Relaxed structures: CdZnS2

In CdZnS2, every Zn atom was replaced by Be, Mg or Hg. Each began in the structure of CdZnS2, and the atoms and the lattice relaxed within its symmetry.

CdMgS2 (P-6m2), unstable to distortion according to a learned potential, relaxed in rVV10:
{"group": "P-6m2", "cell": {"a": 4.223, "c": 13.961}, "sites": [["Cd", "2i", "2/3", "1/3", 0.3423], ["Mg", "2g", 0, 0, 0.1633], ["S", "2g", 0, 0, 0.3639], ["S", "2h", "1/3", "2/3", 0.1446]]}

CdHgS2 (P-6m2), unstable to distortion according to a learned potential, relaxed in rVV10:
{"group": "P-6m2", "cell": {"a": 4.269, "c": 14.673}, "sites": [["Cd", "2i", "2/3", "1/3", 0.345], ["Hg", "2g", 0, 0, 0.1592], ["S", "2g", 0, 0, 0.3727], ["S", "2h", "1/3", "2/3", 0.1235]]}
